Relaxed structures: Nb4N3

In Nb4N3, one Nb atom in 20 (5-fold site) was replaced by Ag, Hf or Pb. All runs used one cell of 35 atoms, in which the atoms and the lattice relaxed.

Nb4N3 (I4/mmm), relaxed in GAM (VASP):
{"group": "I4/mmm", "cell": {"a": 4.404, "c": 8.64}, "sites": [["N", "2a", 0, 0, 0], ["N", "4d", 0, 0.5, 0.25], ["Nb", "4c", 0, 0.5, 0], ["Nb", "4e", 0, 0, 0.256]]}

Nb4N3 (I4/mmm), relaxed in r2SCAN+SOC (our DFT code):
{"group": "I4/mmm", "cell": {"a": 4.395, "c": 8.619}, "sites": [["N", "2a", 0, 0, 0], ["N", "4d", 0, 0.5, 0.25], ["Nb", "4c", 0, 0.5, 0], ["Nb", "4e", 0, 0, 0.259]]}

Ag substituting for Nb (5-fold site) in Nb4N3 (I4/mmm), 1 in 20, relaxed in r2SCAN (our DFT code):
{"group": "I4", "cell": {"a": 9.871, "c": 8.607}, "sites": [["Ag", "2a", 0, 0, 0.3324], ["N", "2a", 0, 0, 0.9895], ["N", "4b", 0, 0.5, 0.2495], ["N", "8c", 0.1004, 0.6996, 0.4981], ["N", "8c", 0.1043, 0.1973, 0.7483], ["N", "8c", 0.1047, 0.2065, 0.2461], ["Nb", "2a", 0, 0, 0.7336], ["Nb", "4b", 0, 0.5, 0.4994], ["Nb", "8c", 0.0936, 0.7003, 0.7556], ["Nb", "8c", 0.098, 0.7014, 0.24], ["Nb", "8c", 0.1012, 0.1958, 0.9996], ["Nb", "8c", 0.1066, 0.2116, 0.499]]}

Ag substituting for Nb (5-fold site) in Nb4N3 (I4/mmm), 1 in 20, relaxed in PBEsol (our DFT code):
{"group": "I4", "cell": {"a": 9.788, "c": 8.582}, "sites": [["Ag", "2a", 0, 0, 0.3288], ["N", "2a", 0, 0, 0.9945], ["N", "4b", 0, 0.5, 0.2488], ["N", "8c", 0.1004, 0.6994, 0.4987], ["N", "8c", 0.1045, 0.2061, 0.2447], ["N", "8c", 0.1049, 0.1979, 0.7472], ["Nb", "2a", 0, 0, 0.7424], ["Nb", "4b", 0, 0.5, 0.499], ["Nb", "8c", 0.0933, 0.7001, 0.7501], ["Nb", "8c", 0.0975, 0.7014, 0.2471], ["Nb", "8c", 0.1015, 0.1964, 0.9982], ["Nb", "8c", 0.1058, 0.2103, 0.4985]]}

Ag substituting for Nb (5-fold site) in Nb4N3 (I4/mmm), 1 in 20, relaxed in GAM (VASP):
{"group": "I4", "cell": {"a": 9.889, "c": 8.65}, "sites": [["Ag", "2a", 0, 0, 0.326], ["N", "2a", 0, 0, 0.0013], ["N", "4b", 0, 0.5, 0.2444], ["N", "8c", 0.1006, 0.6997, 0.5032], ["N", "8c", 0.1049, 0.2067, 0.241], ["N", "8c", 0.1056, 0.1974, 0.7426], ["Nb", "2a", 0, 0, 0.7454], ["Nb", "4b", 0, 0.5, 0.4966], ["Nb", "8c", 0.0932, 0.7, 0.7576], ["Nb", "8c", 0.0972, 0.7005, 0.2491], ["Nb", "8c", 0.1015, 0.1964, 0.9959], ["Nb", "8c", 0.1063, 0.2121, 0.4969]]}

Ag substituting for Nb (5-fold site) in Nb4N3 (I4/mmm), 1 in 20, relaxed in r2SCAN+SOC (our DFT code):
{"group": "I4", "cell": {"a": 9.871, "c": 8.608}, "sites": [["Ag", "2a", 0, 0, 0.3325], ["N", "2a", 0, 0, 0.9894], ["N", "4b", 0, 0.5, 0.2494], ["N", "8c", 0.1004, 0.6996, 0.498], ["N", "8c", 0.1043, 0.1974, 0.7483], ["N", "8c", 0.1047, 0.2065, 0.2461], ["Nb", "2a", 0, 0, 0.7335], ["Nb", "4b", 0, 0.5, 0.4993], ["Nb", "8c", 0.0936, 0.7004, 0.7556], ["Nb", "8c", 0.0981, 0.7013, 0.24], ["Nb", "8c", 0.1012, 0.1958, 0.9997], ["Nb", "8c", 0.1065, 0.2116, 0.499]]}

Ag substituting for Nb (5-fold site) in Nb4N3 (I4/mmm), 1 in 20, relaxed in HSE06 (our DFT code):
{"group": "I4", "cell": {"a": 9.812, "c": 8.549}, "sites": [["Ag", "2a", 0, 0, 0.3273], ["N", "2a", 0, 0, 0.9895], ["N", "4b", 0, 0.5, 0.2494], ["N", "8c", 0.1004, 0.6994, 0.4987], ["N", "8c", 0.1043, 0.1973, 0.7481], ["N", "8c", 0.1052, 0.2067, 0.2459], ["Nb", "2a", 0, 0, 0.7333], ["Nb", "4b", 0, 0.5, 0.4995], ["Nb", "8c", 0.0936, 0.7003, 0.7566], ["Nb", "8c", 0.0979, 0.7009, 0.2403], ["Nb", "8c", 0.1015, 0.196, 0.9995], ["Nb", "8c", 0.1063, 0.211, 0.4989]]}

Hf substituting for Nb (5-fold site) in Nb4N3 (I4/mmm), 1 in 20, relaxed in r2SCAN (our DFT code):
{"group": "I4", "cell": {"a": 9.845, "c": 8.634}, "sites": [["Hf", "2a", 0, 0, 0.2525], ["N", "2a", 0, 0, 0.9992], ["N", "4b", 0, 0.5, 0.25], ["N", "8c", 0.0997, 0.1992, 0.7508], ["N", "8c", 0.0998, 0.1998, 0.2509], ["N", "8c", 0.0999, 0.6997, 0.4993], ["Nb", "2a", 0, 0, 0.7436], ["Nb", "4b", 0, 0.5, 0.4998], ["Nb", "8c", 0.1006, 0.6988, 0.7576], ["Nb", "8c", 0.101, 0.6978, 0.2403], ["Nb", "8c", 0.1012, 0.2029, 0.5032], ["Nb", "8c", 0.1017, 0.201, 0.9991]]}

Hf substituting for Nb (5-fold site) in Nb4N3 (I4/mmm), 1 in 20, relaxed in PBEsol (our DFT code):
{"group": "I4", "cell": {"a": 9.771, "c": 8.598}, "sites": [["Hf", "2a", 0, 0, 0.2503], ["N", "2a", 0, 0, 0.9998], ["N", "4b", 0, 0.5, 0.2495], ["N", "8c", 0.0999, 0.6997, 0.5001], ["N", "8c", 0.1002, 0.1993, 0.75], ["N", "8c", 0.1004, 0.2006, 0.2497], ["Nb", "2a", 0, 0, 0.7494], ["Nb", "4b", 0, 0.5, 0.4995], ["Nb", "8c", 0.0999, 0.6992, 0.7525], ["Nb", "8c", 0.1004, 0.6982, 0.2476], ["Nb", "8c", 0.1009, 0.2022, 0.5021], ["Nb", "8c", 0.1016, 0.2008, 0.9986]]}

Hf substituting for Nb (5-fold site) in Nb4N3 (I4/mmm), 1 in 20, relaxed in GAM (VASP):
{"group": "I4", "cell": {"a": 9.869, "c": 8.652}, "sites": [["Hf", "2a", 0, 0, 0.2517], ["N", "2a", 0, 0, 0], ["N", "4b", 0, 0.5, 0.2506], ["N", "8c", 0.0996, 0.1992, 0.2511], ["N", "8c", 0.0997, 0.1991, 0.7509], ["N", "8c", 0.0997, 0.6998, 0.4988], ["Nb", "2a", 0, 0, 0.7461], ["Nb", "4b", 0, 0.5, 0.0001], ["Nb", "8c", 0.1008, 0.2024, 0.5034], ["Nb", "8c", 0.1008, 0.6974, 0.2426], ["Nb", "8c", 0.1009, 0.6984, 0.7544], ["Nb", "8c", 0.1016, 0.2013, 0.999]]}

Hf substituting for Nb (5-fold site) in Nb4N3 (I4/mmm), 1 in 20, relaxed in r2SCAN+SOC (our DFT code):
{"group": "I4", "cell": {"a": 9.846, "c": 8.634}, "sites": [["Hf", "2a", 0, 0, 0.2525], ["N", "2a", 0, 0, 0.9993], ["N", "4b", 0, 0.5, 0.2501], ["N", "8c", 0.0997, 0.1997, 0.2509], ["N", "8c", 0.0997, 0.1992, 0.7508], ["N", "8c", 0.0999, 0.6996, 0.4993], ["Nb", "2a", 0, 0, 0.7435], ["Nb", "4b", 0, 0.5, 0.4999], ["Nb", "8c", 0.1007, 0.6988, 0.7577], ["Nb", "8c", 0.101, 0.6978, 0.2402], ["Nb", "8c", 0.1012, 0.2029, 0.5031], ["Nb", "8c", 0.1017, 0.201, 0.9992]]}

Hf substituting for Nb (5-fold site) in Nb4N3 (I4/mmm), 1 in 20, relaxed in HSE06 (our DFT code):
{"group": "I4", "cell": {"a": 9.787, "c": 8.576}, "sites": [["Hf", "2a", 0, 0, 0.2539], ["N", "2a", 0, 0, 0.9989], ["N", "4b", 0, 0.5, 0.2494], ["N", "8c", 0.1, 0.1991, 0.7504], ["N", "8c", 0.1, 0.6994, 0.5], ["N", "8c", 0.1002, 0.2003, 0.2502], ["Nb", "2a", 0, 0, 0.7432], ["Nb", "4b", 0, 0.5, 0.4993], ["Nb", "8c", 0.1003, 0.6988, 0.7585], ["Nb", "8c", 0.1009, 0.6975, 0.2409], ["Nb", "8c", 0.1014, 0.2031, 0.5031], ["Nb", "8c", 0.1018, 0.2009, 0.9986]]}

Pb substituting for Nb (5-fold site) in Nb4N3 (I4/mmm), 1 in 20, relaxed in r2SCAN (our DFT code):
{"group": "I4", "cell": {"a": 9.918, "c": 8.64}, "sites": [["N", "2a", 0, 0, 0.9957], ["N", "4b", 0, 0.5, 0.2475], ["N", "8c", 0.1012, 0.6978, 0.4973], ["N", "8c", 0.1034, 0.196, 0.7502], ["N", "8c", 0.105, 0.2096, 0.2433], ["Nb", "2a", 0, 0, 0.7341], ["Nb", "4b", 0, 0.5, 0.4976], ["Nb", "8c", 0.0937, 0.6997, 0.7545], ["Nb", "8c", 0.1004, 0.1961, 0.9995], ["Nb", "8c", 0.1011, 0.6956, 0.2384], ["Nb", "8c", 0.1078, 0.213, 0.5034], ["Pb", "2a", 0, 0, 0.3335]]}

Pb substituting for Nb (5-fold site) in Nb4N3 (I4/mmm), 1 in 20, relaxed in PBEsol (our DFT code):
{"group": "I4", "cell": {"a": 9.84, "c": 8.599}, "sites": [["N", "2a", 0, 0, 0.0033], ["N", "4b", 0, 0.5, 0.2464], ["N", "8c", 0.1007, 0.6983, 0.4985], ["N", "8c", 0.104, 0.1961, 0.7487], ["N", "8c", 0.1053, 0.2101, 0.2426], ["Nb", "2a", 0, 0, 0.7457], ["Nb", "4b", 0, 0.5, 0.4969], ["Nb", "8c", 0.0931, 0.7001, 0.75], ["Nb", "8c", 0.101, 0.6947, 0.2458], ["Nb", "8c", 0.1015, 0.1971, 0.9983], ["Nb", "8c", 0.1062, 0.2108, 0.5018], ["Pb", "2a", 0, 0, 0.321]]}

Pb substituting for Nb (5-fold site) in Nb4N3 (I4/mmm), 1 in 20, relaxed in GAM (VASP):
{"group": "I4", "cell": {"a": 9.928, "c": 8.697}, "sites": [["N", "2a", 0, 0, 0.009], ["N", "4b", 0, 0.5, 0.2389], ["N", "8c", 0.1012, 0.698, 0.5058], ["N", "8c", 0.104, 0.1952, 0.7425], ["N", "8c", 0.1059, 0.2115, 0.2376], ["Nb", "2a", 0, 0, 0.7473], ["Nb", "4b", 0, 0.5, 0.4923], ["Nb", "8c", 0.0934, 0.6994, 0.7602], ["Nb", "8c", 0.1007, 0.6928, 0.2516], ["Nb", "8c", 0.1021, 0.1977, 0.9953], ["Nb", "8c", 0.105, 0.2106, 0.4991], ["Pb", "2a", 0, 0, 0.3134]]}

Pb substituting for Nb (5-fold site) in Nb4N3 (I4/mmm), 1 in 20, relaxed in r2SCAN+SOC (our DFT code):
{"group": "I4", "cell": {"a": 9.926, "c": 8.634}, "sites": [["N", "2a", 0, 0, 0.9946], ["N", "4b", 0, 0.5, 0.2474], ["N", "8c", 0.1015, 0.6976, 0.4971], ["N", "8c", 0.1037, 0.1962, 0.7493], ["N", "8c", 0.1055, 0.2107, 0.2425], ["Nb", "2a", 0, 0, 0.7333], ["Nb", "4b", 0, 0.5, 0.4975], ["Nb", "8c", 0.0933, 0.7001, 0.7543], ["Nb", "8c", 0.1, 0.1955, 0.9998], ["Nb", "8c", 0.1008, 0.6966, 0.2386], ["Nb", "8c", 0.1088, 0.2152, 0.502], ["Pb", "2a", 0, 0, 0.3478]]}

Pb substituting for Nb (5-fold site) in Nb4N3 (I4/mmm), 1 in 20, relaxed in HSE06 (our DFT code):
{"group": "I4", "cell": {"a": 9.852, "c": 8.583}, "sites": [["N", "2a", 0, 0, 0.9965], ["N", "4b", 0, 0.5, 0.2467], ["N", "8c", 0.1012, 0.6976, 0.4981], ["N", "8c", 0.103, 0.1962, 0.7499], ["N", "8c", 0.1048, 0.2087, 0.2429], ["Nb", "2a", 0, 0, 0.7345], ["Nb", "4b", 0, 0.5, 0.4971], ["Nb", "8c", 0.0942, 0.6993, 0.756], ["Nb", "8c", 0.1007, 0.1963, 0.9989], ["Nb", "8c", 0.1011, 0.6951, 0.2387], ["Nb", "8c", 0.1069, 0.2114, 0.5032], ["Pb", "2a", 0, 0, 0.3301]]}
